Computed properties of LaAu2ZnPb (P4/nmm)

LaAu2ZnPb was derived from LaAu2GaSn (P4/nmm) by replacing Ga by Zn, then replacing Sn by Pb.

r2SCAN: meta-GGA DFT (VASP), gave the structure
PBEsol: plane-wave DFT (VASP), relaxed for itself
MACE-MPA-0: machine-learned potential, relaxed for itself

Computing times, on virtual CPUs of a shared Intel Xeon server
Method | k-points | One run
r2SCAN (VASP) | 6×6×3 | not given
r2SCAN (GPAW) | 6×6×3 | 23 min on 8 CPUs
PBEsol (VASP) | 6×6×3 | not given
mBEEF (VASP) | 6×6×3 | not given
MACE-MPA-0 | n/a | under 1 s on 1 CPU
One run is the wall time to compute the 10-atom cell from scratch, at fixed geometry with those k-points, plus any analysis of its bands, orbitals and charges, which differs between methods.

A machine-learned potential finds that this structure, once disturbed, distorts and gains at least 53 meV per atom. The density of states is a broadened average over interpolated bands, and can be 20% or more from the value at the Fermi level itself.

The crystal is tetragonal (P4/nmm). Its primitive cell in extended XYZ format, in Å:
10
Lattice="4.9133 0 0 0 4.9133 0 0 0 9.837" pbc="T T T"
Zn 0 0 4.919
Zn 2.457 2.457 4.919
Pb 2.457 0 8.284
Pb 0 2.457 1.553
La 2.457 0 2.237
La 0 2.457 7.6
Au 0 0 0
Au 2.457 2.457 0
Au 2.457 0 5.506
Au 0 2.457 4.331

Property | Method and value
Formation energy (eV/atom) | r2SCAN gives −0.569, PBEsol gives −0.482, MACE-MPA-0 gives −0.466
Volume per atom (Å³) | r2SCAN gives 23.75, PBEsol gives 23.04, MACE-MPA-0 gives 24.51
Density of states at E_F (states/eV per atom) | r2SCAN gives 0.28, PBEsol gives 0.30

It has no band gap in r2SCAN.

At 0 K, MACE-MPA-0 finds it unstable, with imaginary vibration at the zone centre (down to 44i cm⁻¹).